Relaxed structures: SnSiC2

In SnSiC2, every Sn atom was replaced by Ge or Pb. Each began in the structure of SnSiC2, and the atoms and the lattice relaxed within its symmetry.

GeSiC2 (P63mc), relaxed in PBE (GPAW):
{"group": "P6_3mc", "cell": {"a": 3.182, "c": 10.418}, "sites": [["C", "2a", 0, 0, 0.0059], ["C", "2b", "1/3", "2/3", 0.2445], ["Ge", "2b", "1/3", "2/3", 0.4383], ["Si", "2a", 0, 0, 0.1872]]}

PbSiC2 (P63mc), relaxed in PBE (GPAW):
{"group": "P6_3mc", "cell": {"a": 3.416, "c": 11.349}, "sites": [["C", "2a", 0, 0, 0.0216], ["C", "2b", "1/3", "2/3", 0.2326], ["Pb", "2b", "1/3", "2/3", 0.4373], ["Si", "2a", 0, 0, 0.1845]]}

PbSiC2 (P63mc), held on the lattice of SnSiC2, relaxed in PBE (GPAW):
{"group": "P6_3mc", "cell": {"a": 3.346, "c": 11.01}, "sites": [["C", "2a", 0, 0, 0.0213], ["C", "2b", "1/3", "2/3", 0.2325], ["Pb", "2b", "1/3", "2/3", 0.4365], ["Si", "2a", 0, 0, 0.1857]]}
